Computed properties of Li2H2OS (Pm)

The starting structure is that of NaOH (P2_1/m), with half of the O replaced by S and Na replaced by Li in one ordered arrangement.

PBE: plane-wave DFT (Quantum ESPRESSO), gave the structure
G0W0@PBE: many-body GW (ABINIT), at the PBE geometry
SevenNet-l3i5+D3(BJ): machine-learned potential, relaxed for itself
r2SCAN: meta-GGA DFT (GPAW), at the PBE geometry

Computing times, on virtual CPUs of a shared server
Method | k-points | One run
PBE (Quantum ESPRESSO) | 7×7×5 | not given
r2SCAN (GPAW) | 7×7×5 | 2.3 min on 2 CPUs
HSE06@PBE (GPAW) | 4×4×3 | 37 s on 2 CPUs
G0W0@PBE (ABINIT) | 3×3×2 | not given
SevenNet-l3i5+D3(BJ) | n/a | under 1 s on 1 CPU
One run is the wall time to compute the 6-atom cell from scratch, at fixed geometry with those k-points, plus any analysis of its bands, orbitals and charges, which differs between methods.

A machine-learned potential finds that this structure, once disturbed, distorts and gains at least 49 meV per atom. The G0W0@PBE k-mesh misses a band edge, which was reached by a step of 0.18 eV along the PBE bands. The formation energy's elemental references include the S8 molecule.

The crystal is monoclinic (Pm). Its primitive cell in POSCAR format:
Li2H2OS
1.0
3.5045 0 0.3419
0 3.67 0
-1.0873 0 5.2475
H Li O S
2 2 1 1
Direct
0.111 0 0.3852
0.0778 0.5 0.6646
0.5221 0 0.7708
0.232 0.5 0.1263
0.3078 0.5 0.7859
0.7492 0 0.2672

At 0 K, SevenNet-l3i5+D3(BJ) finds it unstable, with imaginary vibration at the zone centre (down to 182i cm⁻¹).

Band gap (eV): PBE gives 3.15, G0W0@PBE gives 5.44, r2SCAN gives 3.70
Formation energy (eV/atom): PBE gives −1.068, SevenNet-l3i5+D3(BJ) gives −1.120
Volume per atom (Å³): PBE gives 11.48, SevenNet-l3i5+D3(BJ) gives 10.48
Harmonic-mean electron mass (m_e): PBE gives 0.529

In PBE the gap is indirect; the valence edge is mainly S p.